Relaxed structures from a DFT study of Ni on Si's site in GeSi (F-43m); ordered model, neutral

They can include metastable forms, forms that only their symmetry keeps from distorting, and reference structures, such as a clean host or a free molecule. Many lattices were held, and may come from another functional.

A supercell with the defect (32 Ge, 1 Ni and 31 Si atoms), relaxed in r2SCAN:
64
Lattice="0 11.1066 0 -11.1066 0 0 0 0 11.1066" pbc="T T T"
Ge -5.559 0.003 0.002
Ge -2.772 2.775 0.002
Ge -11.105 5.549 0.002
Ge -8.332 8.336 0.002
Ge -11.048 0.059 0.058
Ge -8.389 2.719 0.059
Ni -9.719 1.388 1.388
Si -4.165 1.389 1.388
Si -6.96 4.148 1.385
Si -1.371 4.148 1.391
Si -9.719 6.942 1.388
Si -4.165 6.942 1.388
Si -6.96 9.737 1.391
Si -1.371 9.737 1.385
Ge -8.389 0.059 2.718
Ge -11.048 2.719 2.718
Ge -2.772 0.003 2.774
Ge -5.559 2.775 2.774
Ge -8.332 5.549 2.774
Ge -2.773 5.55 2.778
Ge -11.105 8.336 2.774
Ge -5.558 8.335 2.778
Si -6.96 1.386 4.147
Si -1.371 1.392 4.147
Si -9.721 4.148 4.147
Si -9.716 9.737 4.147
Si -4.165 4.163 4.162
Si -6.945 6.943 4.162
Si -1.386 6.942 4.162
Si -4.166 9.722 4.162
Ge -11.105 0.003 5.548
Ge -5.558 -0.001 5.549
Ge -8.332 2.775 5.548
Ge -2.773 2.779 5.549
Ge -0.002 5.55 5.549
Ge -8.329 8.335 5.549
Ge -5.555 5.553 5.552
Ge -2.776 8.332 5.552
Si -9.719 1.389 6.941
Si -4.165 1.389 6.941
Si -6.945 4.163 6.942
Si -1.386 4.163 6.941
Si -9.719 6.942 6.941
Si -4.165 6.942 6.941
Si -6.945 9.722 6.941
Si -1.386 9.722 6.942
Ge -8.332 0.003 8.335
Ge -2.773 -0.001 8.334
Ge -11.105 2.775 8.335
Ge -5.558 2.779 8.334
Ge -8.329 5.55 8.334
Ge -2.776 5.553 8.331
Ge -5.555 8.332 8.33
Ge -0.002 8.335 8.334
Si -6.96 1.392 9.736
Si -1.371 1.386 9.736
Si -9.716 4.148 9.736
Si -4.166 4.163 9.721
Si -6.945 6.942 9.721
Si -1.386 6.943 9.721
Si -9.721 9.737 9.736
Si -4.165 9.722 9.721
Ge -5.558 5.55 11.105
Ge -2.773 8.335 11.105

A supercell with the defect (108 Ge, 1 Ni and 107 Si atoms), relaxed in r2SCAN:
216
Lattice="0 16.6599 0 -16.6599 0 0 0 0 16.6599" pbc="T T T"
Ge -11.155 0.027 0.006
Ge -5.551 0.005 0.005
Ge -8.34 2.778 -0.001
Ge -2.765 2.777 0
Ge -5.553 5.549 -0.001
Ge -8.325 8.335 -0.001
Ge -11.107 11.109 0.001
Ge -5.551 11.118 0.004
Ge 0.001 11.106 0.004
Ge -13.885 13.883 0.008
Ge -8.343 13.897 0.003
Ge -2.762 13.894 0.012
Ge -16.563 0.078 0.143
Si -12.521 4.16 1.334
Ni -15.11 1.409 1.367
Si -9.736 1.39 1.386
Si -4.153 1.384 1.392
Si -1.322 4.115 1.375
Si -6.945 4.16 1.387
Si -15.271 6.939 1.382
Si -9.717 6.945 1.38
Si -4.149 6.922 1.382
Si -12.496 9.718 1.388
Si -6.937 9.721 1.384
Si -1.391 9.717 1.39
Si -15.277 12.494 1.397
Si -9.735 12.509 1.389
Si -4.159 12.502 1.394
Si -12.561 15.314 1.405
Si -6.945 15.275 1.391
Si -1.357 15.286 1.405
Ge -16.563 2.634 2.698
Ge -11.155 2.771 2.75
Ge -8.339 0.005 2.771
Ge -5.551 2.772 2.772
Ge -13.876 5.543 2.756
Ge -8.343 5.544 2.769
Ge -2.741 5.52 2.768
Ge -16.657 8.328 2.771
Ge -11.105 8.327 2.772
Ge -5.55 8.315 2.775
Ge -13.884 11.104 2.777
Ge -8.335 11.111 2.778
Ge -2.785 11.098 2.779
Ge -11.136 13.906 2.781
Ge -5.556 13.885 2.778
Ge -0.013 13.861 2.799
Ge -14.082 16.631 2.805
Ge -2.772 16.65 2.787
Si -12.561 1.371 4.122
Si -1.356 1.372 4.15
Si -15.253 4.121 4.12
Si -9.745 4.15 4.147
Si -6.945 1.386 4.161
Si -4.151 4.151 4.156
Si -12.497 6.935 4.155
Si -6.946 6.927 4.157
Si -1.381 6.931 4.156
Si -15.274 9.715 4.165
Si -9.717 9.713 4.162
Si -4.171 9.706 4.164
Si -12.499 12.491 4.17
Si -6.944 12.495 4.165
Si -1.402 12.476 4.176
Si -15.291 15.2 4.236
Si -9.727 15.275 4.162
Si -4.168 15.267 4.169
Ge -8.343 2.774 5.539
Ge -2.762 2.764 5.542
Ge -11.112 5.548 5.545
Ge -5.548 5.543 5.543
Ge 0.001 5.525 5.525
Ge -13.883 8.325 5.546
Ge -8.327 8.324 5.548
Ge -2.777 8.319 5.549
Ge -11.136 16.656 5.531
Ge -5.556 -0.001 5.552
Ge -13.885 2.769 5.554
Ge -11.103 11.102 5.552
Ge -5.555 11.103 5.553
Ge -0.003 11.097 5.559
Ge -13.88 13.839 5.598
Ge -8.334 13.884 5.553
Ge -2.782 13.878 5.559
Ge -0.013 16.638 5.574
Si -15.277 1.38 6.942
Si -9.735 1.388 6.927
Si -4.159 1.383 6.935
Si -12.495 4.161 6.94
Si -6.944 4.158 6.929
Si -1.384 4.154 6.933
Si -15.266 6.924 6.925
Si -9.719 6.937 6.934
Si -4.167 6.934 6.936
Si -12.496 9.715 6.94
Si -6.943 9.715 6.94
Si -1.391 9.708 6.942
Si -9.72 12.495 6.942
Si -4.169 12.491 6.946
Si -12.499 15.267 6.946
Si -6.944 15.272 6.942
Si -15.28 12.471 6.966
Si -1.402 15.261 6.96
Ge -13.884 0 8.332
Ge -8.335 -0.001 8.325
Ge -11.107 2.775 8.328
Ge -5.551 2.773 8.319
Ge 0.001 2.773 8.331
Ge -2.775 5.549 8.323
Ge -13.883 5.55 8.327
Ge -8.326 5.551 8.321
Ge -11.104 8.329 8.324
Ge -5.552 8.328 8.328
Ge -0.001 8.32 8.323
Ge -13.882 11.098 8.339
Ge -8.33 11.106 8.33
Ge -2.776 11.104 8.332
Ge -11.103 13.885 8.335
Ge -5.555 13.883 8.334
Ge -0.003 13.878 8.34
Ge -2.785 16.657 8.339
Si -12.496 1.389 9.719
Si -6.937 1.393 9.716
Si -1.391 1.387 9.72
Si -15.272 4.163 9.718
Si -9.713 4.165 9.711
Si -4.167 4.162 9.712
Si -12.494 6.944 9.712
Si -6.942 6.941 9.715
Si -1.389 6.936 9.715
Si -15.27 9.72 9.717
Si -9.719 9.719 9.718
Si -4.165 9.717 9.72
Si -12.496 12.497 9.721
Si -6.943 12.496 9.722
Si -1.391 12.495 9.728
Si -15.274 15.272 9.721
Si -9.717 15.275 9.723
Si -4.17 15.272 9.73
Ge -16.657 0.005 11.108
Ge -11.105 0.005 11.11
Ge -5.55 0.002 11.122
Ge -13.881 2.78 11.106
Ge -8.325 2.778 11.102
Ge -2.776 2.778 11.106
Ge -16.658 5.555 11.105
Ge -11.1 5.557 11.095
Ge -5.551 5.553 11.103
Ge -13.88 8.344 11.092
Ge -8.328 8.332 11.105
Ge -2.774 8.331 11.106
Ge -11.104 11.113 11.108
Ge -5.552 11.109 11.109
Ge -0.001 11.114 11.117
Ge -13.883 13.891 11.112
Ge -8.327 13.888 11.113
Ge -2.777 13.887 11.117
Si -15.271 1.394 12.497
Si -9.717 1.397 12.492
Si -4.148 1.394 12.515
Si -12.489 4.176 12.484
Si -6.939 4.166 12.493
Si -1.388 4.166 12.493
Si -9.717 6.944 12.492
Si -4.164 6.943 12.494
Si -15.271 6.969 12.468
Si -12.493 9.724 12.493
Si -6.942 9.722 12.496
Si -1.389 9.722 12.5
Si -15.266 12.511 12.512
Si -9.719 12.502 12.5
Si -4.166 12.5 12.502
Si -12.497 15.281 12.501
Si -6.946 15.279 12.509
Si -1.381 15.281 12.505
Ge -13.871 5.603 13.834
Ge -13.877 0.021 13.894
Ge -8.343 0.007 13.892
Ge -2.741 0.009 13.916
Ge -16.646 2.796 13.886
Ge -11.106 2.785 13.875
Ge -5.553 2.778 13.887
Ge -8.326 5.556 13.88
Ge -2.775 5.554 13.883
Ge -16.658 8.332 13.881
Ge -11.099 8.341 13.88
Ge -5.551 8.333 13.883
Ge -13.883 11.109 13.887
Ge -8.326 11.116 13.886
Ge -2.775 11.113 13.888
Ge -11.112 13.891 13.889
Ge -5.548 13.893 13.893
Ge 0.002 13.912 13.912
Si -15.24 4.229 15.207
Si -12.521 1.443 15.277
Si -6.945 1.39 15.277
Si -1.321 1.402 15.322
Si -9.72 4.171 15.265
Si -4.161 4.164 15.273
Si -6.939 6.943 15.27
Si -1.388 6.943 15.271
Si -12.489 6.953 15.26
Si -15.272 9.719 15.273
Si -9.712 9.725 15.272
Si -4.167 9.724 15.275
Si -12.495 12.497 15.275
Si -6.944 12.507 15.278
Si -1.384 12.503 15.282
Si -15.253 15.316 15.315
Si -9.745 15.289 15.286
Si -4.151 15.281 15.285
Ge -13.993 2.808 16.629
Ge -16.645 5.551 16.641
Ge -11.106 5.561 16.651
Ge -13.881 8.33 16.656
Ge -2.776 8.33 16.658

A supercell with the defect (32 Ge, 1 Ni and 31 Si atoms), relaxed in HSE06 with r2SCAN's correction to the forces for the k-mesh:
64
Lattice="0 11.0927 0 -11.0927 0 0 0 0 11.0927" pbc="T T T"
Ge -11.043 0.049 0.048
Ge -5.549 0.002 0.001
Ge -8.367 2.725 0.048
Ge -2.769 2.772 0.001
Ge -11.09 5.544 0.001
Ge -8.32 8.323 0.001
Ni -9.707 1.386 1.387
Si -4.161 1.386 1.387
Si -6.949 4.143 1.389
Si -1.372 4.143 1.386
Si -9.707 6.932 1.387
Si -4.161 6.932 1.387
Si -6.949 9.721 1.386
Si -1.372 9.721 1.389
Ge -8.367 0.049 2.724
Ge -11.043 2.725 2.724
Ge -2.769 0.002 2.771
Ge -5.549 2.772 2.771
Ge -8.32 5.544 2.771
Ge -2.768 5.543 2.775
Ge -11.09 8.323 2.771
Ge -5.55 8.324 2.775
Si -6.949 1.387 4.145
Si -1.372 1.385 4.145
Si -9.706 4.143 4.145
Si -9.708 9.721 4.145
Si -4.16 4.157 4.159
Si -6.936 6.933 4.159
Si -1.385 6.932 4.159
Si -4.161 9.707 4.159
Ge -11.09 0.002 5.543
Ge -8.32 2.772 5.543
Ge -2.768 2.776 5.541
Ge -5.546 5.547 5.545
Ge -0.002 5.543 5.541
Ge -8.316 8.324 5.541
Ge -2.772 8.321 5.545
Ge -5.55 11.091 5.541
Si -9.707 1.386 6.934
Si -4.161 1.386 6.934
Si -6.936 4.157 6.934
Si -1.385 4.157 6.933
Si -9.707 6.932 6.934
Si -4.161 6.932 6.934
Si -6.936 9.707 6.933
Si -1.385 9.707 6.934
Ge -8.32 0.002 8.322
Ge -11.09 2.772 8.322
Ge -5.55 2.776 8.323
Ge -8.316 5.543 8.323
Ge -2.772 5.547 8.319
Ge -5.546 8.321 8.319
Ge -0.002 8.324 8.323
Ge -2.768 11.091 8.323
Si -6.949 1.385 9.723
Si -1.372 1.387 9.723
Si -9.708 4.143 9.723
Si -4.161 4.157 9.709
Si -6.936 6.932 9.709
Si -1.385 6.933 9.709
Si -9.706 9.721 9.723
Si -4.16 9.707 9.709
Ge -5.55 5.543 11.09
Ge -2.768 8.324 11.09

A supercell with the defect (32 Ge, 1 Ni and 31 Si atoms), relaxed in PBEsol with r2SCAN's correction to the forces for the k-mesh:
64
Lattice="0 11.1205 0 -11.1205 0 0 0 0 11.1205" pbc="T T T"
Ge -5.567 0.003 0.002
Ge -2.772 2.778 0.002
Ge -11.117 5.553 0.002
Ge -8.343 8.349 0.002
Ge -11.049 0.072 0.07
Ge -8.411 2.71 0.07
Ni -9.731 1.389 1.391
Si -4.171 1.389 1.391
Si -6.971 4.149 1.385
Si -1.37 4.149 1.397
Si -9.731 6.95 1.391
Si -4.171 6.95 1.391
Si -6.971 9.75 1.397
Si -1.37 9.75 1.385
Ge -8.411 0.072 2.709
Ge -11.049 2.71 2.709
Ge -2.772 0.003 2.777
Ge -5.567 2.778 2.777
Ge -8.343 5.553 2.777
Ge -2.775 5.556 2.781
Ge -11.117 8.349 2.777
Ge -5.564 8.345 2.781
Si -6.971 1.383 4.15
Si -1.37 1.396 4.15
Si -9.737 4.149 4.15
Si -4.171 4.166 4.168
Si -6.954 6.95 4.168
Si -1.387 6.95 4.168
Si -4.171 9.733 4.168
Si -9.725 9.75 4.15
Ge -11.117 0.003 5.552
Ge -5.564 0 5.555
Ge -8.343 2.778 5.552
Ge -2.775 2.782 5.555
Ge -5.561 5.56 5.558
Ge 0 5.556 5.555
Ge -8.339 8.345 5.555
Ge -2.778 8.342 5.558
Si -9.731 1.389 6.951
Si -4.171 1.389 6.951
Si -6.954 4.166 6.951
Si -1.387 4.166 6.951
Si -9.731 6.95 6.951
Si -4.171 6.95 6.951
Si -6.954 9.733 6.951
Si -1.387 9.733 6.951
Ge -8.343 0.003 8.347
Ge -2.775 0 8.344
Ge -11.117 2.778 8.347
Ge -5.564 2.782 8.344
Ge -8.339 5.556 8.344
Ge -2.778 5.56 8.341
Ge -5.561 8.342 8.341
Ge 0 8.345 8.344
Si -4.171 4.166 9.734
Si -6.954 6.95 9.734
Si -1.387 6.95 9.734
Si -4.171 9.733 9.734
Si -6.971 1.396 9.751
Si -1.37 1.383 9.751
Si -9.725 4.149 9.751
Si -9.737 9.75 9.751
Ge -5.564 5.556 11.119
Ge -2.775 8.345 11.119
